Crystal record: Ga2B3N3As2 (Cm)

Ga2B3N3As2 was derived from Al2B3N3P2 (Cm; itself made from BN by substitution) by replacing Al by Ga, then replacing P by As.

The geometry is from PBE (VASP, 520 eV cutoff) under symmetry constraints. Single-point runs followed with GLLB-SC (GPAW). Values from the machine-learned potential PET-MAD-S 1.6 follow a separate relaxation.

Computing times, on virtual CPUs of a shared server
Method | k-points | One run
PBE (VASP) | 10×10×10 | not given
GLLB-SC (GPAW) | 10×10×10 | 9 min on 6 CPUs
PET-MAD-S 1.6 | n/a | under 1 s on 1 CPU
One run is the wall time to compute the 10-atom cell from scratch, at fixed geometry with those k-points, plus any analysis of its bands, orbitals and charges, which differs between methods.

A machine-learned potential finds that this structure, once disturbed, distorts and gains at least 83 meV per atom.

data_Ga2B3N3As2
_symmetry_space_group_name_H-M 'Cm'
_symmetry_Int_Tables_number 8
_cell_length_a 10.033
_cell_length_b 3.223
_cell_length_c 7.747
_cell_angle_alpha 90
_cell_angle_beta 115.83
_cell_angle_gamma 90
loop_
_atom_site_label
_atom_site_fract_x
_atom_site_fract_y
_atom_site_fract_z
B1 0.004 0 0.9929
B2 0.2296 0 0.8391
B3 0.4084 0 0.6765
N1 0.9874 0 0.1776
N2 0.1735 0 0.0147
N3 0.4034 0 0.8728
Ga1 0.5666 0 0.3454
Ga2 0.7839 0 0.1579
As1 0.6137 0 0.6809
As2 0.8295 0 0.4921

Property | Method and value
Band gap (eV) | PBE gives 0.49, GLLB-SC gives 0.99
Formation energy (eV/atom) | PBE gives −0.111, PET-MAD-S 1.6 gives −0.212
Volume per atom (Å³) | PBE gives 11.28, PET-MAD-S 1.6 gives 10.96
Harmonic-mean electron mass (m_e) | PBE gives 0.387, GLLB-SC gives 0.410
Harmonic-mean hole mass (m_e) | PBE gives 0.26, GLLB-SC gives 0.28

In PBE the gap is indirect; the valence edge is mainly As p, B p and N p.

At 0 K, PET-MAD-S 1.6 finds it unstable, with imaginary vibration at the zone centre (down to 262i cm⁻¹).